Relaxed structures: AlBP2

Hydrostatic pressure was applied to AlBP2. The atoms and the lattice relaxed at each pressure.

AlBP2 (P-3m1), at 0.5 GPa, relaxed in PBE+D3(BJ) (GPAW):
{"group": "P-3m1", "cell": {"a": 3.246, "c": 12.449}, "sites": [["Al", "2c", 0, 0, 0.1881], ["B", "2c", 0, 0, 0.3597], ["P", "2d", "1/3", "2/3", 0.0629], ["P", "2d", "1/3", "2/3", 0.6033]]}

AlBP2 (P-3m1), at 1 GPa, relaxed in PBE+D3(BJ) (GPAW):
{"group": "P-3m1", "cell": {"a": 3.24, "c": 12.426}, "sites": [["Al", "2c", 0, 0, 0.1884], ["B", "2c", 0, 0, 0.36], ["P", "2d", "1/3", "2/3", 0.0627], ["P", "2d", "1/3", "2/3", 0.6027]]}

AlBP2 (P-3m1), at 1.5 GPa, relaxed in PBE+D3(BJ) (GPAW):
{"group": "P-3m1", "cell": {"a": 3.235, "c": 12.403}, "sites": [["Al", "2c", 0, 0, 0.1887], ["B", "2c", 0, 0, 0.3602], ["P", "2d", "1/3", "2/3", 0.0627], ["P", "2d", "1/3", "2/3", 0.6023]]}
